Relaxed structures: SnO

The amount of Sb in SnO was varied, by putting it in place of one Sn atom in cells of 32, 16 and 8 atoms. In each cell the atoms and the lattice relaxed.

Sb substituting for Sn in SnO (P4/nmm), 6.25% Sb, relaxed in rev-vdW-DF2 (VASP):
{"group": "I4mm", "cell": {"a": 10.849, "c": 9.493}, "sites": [["O", "8c", 0.1216, 0.1216, 0.1229], ["O", "8c", 0.1246, 0.1246, 0.6229], ["O", "16e", 0.1257, 0.3742, 0.6259], ["Sb", "2a", 0, 0, 0.0152], ["Sn", "2a", 0, 0, 0.4982], ["Sn", "4b", 0, 0.5, 0.002], ["Sn", "8c", 0.2484, 0.2484, 0.4994], ["Sn", "8d", 0, 0.2486, 0.7479], ["Sn", "8d", 0, 0.2535, 0.2507]]}

Sb substituting for Sn in SnO (P4/nmm), 12.5% Sb, relaxed in rev-vdW-DF2 (VASP):
{"group": "I4mm", "cell": {"a": 7.651, "c": 9.404}, "sites": [["O", "8d", 0, 0.2425, 0.2474], ["O", "8d", 0, 0.2532, 0.7505], ["Sb", "2a", 0, 0, 0.1359], ["Sn", "2a", 0, 0, 0.6225], ["Sn", "4b", 0, 0.5, 0.1199], ["Sn", "8c", 0.2477, 0.2477, 0.8775]]}

Sb substituting for Sn in SnO (P4/nmm), 25% Sb, relaxed in rev-vdW-DF2 (VASP):
{"group": "I4mm", "cell": {"a": 5.388, "c": 9.284}, "sites": [["O", "8c", 0.2458, 0.2458, 0.2519], ["Sb", "2a", 0, 0, 0.3738], ["Sn", "2a", 0, 0, 0.8826], ["Sn", "4b", 0, 0.5, 0.118]]}
